Relaxed structures: HfSiC2

In strained HfSiC2, one Si atom in 8 was replaced by Al, Ga or Sb. All runs used one cell of 32 atoms, in which the atoms and the lattice normal to the strained plane relaxed.

Al substituting for Si in HfSiC2 (P63mc), under +0.8% of biaxial strain in the (0001) plane (on the ordered crystal's own axes), 1 in 8, relaxed in PBEsol:
{"group": "P3m1", "cell": {"a": 6.737, "c": 10.679}, "sites": [["Al", "1a", 0, 0, 0.0597], ["C", "1a", 0, 0, 0.2448], ["C", "1b", "1/3", "2/3", 0.7365], ["C", "1c", "2/3", "1/3", 0.0148], ["C", "1c", "2/3", "1/3", 0.5161], ["C", "3d", 0.1668, 0.3335, 0.5157], ["C", "3d", 0.1746, 0.3492, 0.0145], ["C", "3d", 0.3323, 0.1662, 0.7375], ["C", "3d", 0.5007, 0.0015, 0.2362], ["Hf", "1c", "2/3", "1/3", 0.3076], ["Hf", "1c", "2/3", "1/3", 0.808], ["Hf", "3d", 0.1669, 0.3338, 0.3067], ["Hf", "3d", 0.167, 0.3341, 0.8103], ["Si", "1b", "1/3", "2/3", 0.5636], ["Si", "3d", 0.0065, 0.5033, 0.0623], ["Si", "3d", 0.3322, 0.1661, 0.5638]]}

Ga substituting for Si in HfSiC2 (P63mc), under +0.8% of biaxial strain in the (0001) plane (on the ordered crystal's own axes), 1 in 8, relaxed in PBEsol:
{"group": "P3m1", "cell": {"a": 6.737, "c": 10.677}, "sites": [["C", "1a", 0, 0, 0.2426], ["C", "1b", "1/3", "2/3", 0.7356], ["C", "1c", "2/3", "1/3", 0.0158], ["C", "1c", "2/3", "1/3", 0.5169], ["C", "3d", 0.1663, 0.3327, 0.5157], ["C", "3d", 0.1773, 0.3546, 0.0137], ["C", "3d", 0.3328, 0.1664, 0.7379], ["C", "3d", 0.5007, 0.0014, 0.2375], ["Ga", "1a", 0, 0, 0.0542], ["Hf", "1c", "2/3", "1/3", 0.3085], ["Hf", "1c", "2/3", "1/3", 0.8086], ["Hf", "3d", 0.1668, 0.3336, 0.3067], ["Hf", "3d", 0.1672, 0.3344, 0.8095], ["Si", "1b", "1/3", "2/3", 0.563], ["Si", "3d", 0.0061, 0.503, 0.0636], ["Si", "3d", 0.3321, 0.1661, 0.5643]]}

Sb substituting for Si in HfSiC2 (P63mc), under +0.8% of biaxial strain in the (0001) plane (on the ordered crystal's own axes), 1 in 8, relaxed in PBEsol:
{"group": "P3m1", "cell": {"a": 6.737, "c": 10.834}, "sites": [["C", "1a", 0, 0, 0.2493], ["C", "1b", "1/3", "2/3", 0.7339], ["C", "1c", "2/3", "1/3", 0.0199], ["C", "1c", "2/3", "1/3", 0.5113], ["C", "3d", 0.0038, 0.5019, 0.2382], ["C", "3d", 0.1666, 0.3332, 0.5194], ["C", "3d", 0.1812, 0.3624, 0.0085], ["C", "3d", 0.3392, 0.1696, 0.736], ["Hf", "1c", "2/3", "1/3", 0.3044], ["Hf", "1c", "2/3", "1/3", 0.8116], ["Hf", "3d", 0.1671, 0.3341, 0.7997], ["Hf", "3d", 0.1685, 0.3371, 0.3148], ["Sb", "1a", 0, 0, 0.0535], ["Si", "1b", "1/3", "2/3", 0.5642], ["Si", "3d", 0.0042, 0.5021, 0.0668], ["Si", "3d", 0.3362, 0.1681, 0.5645]]}
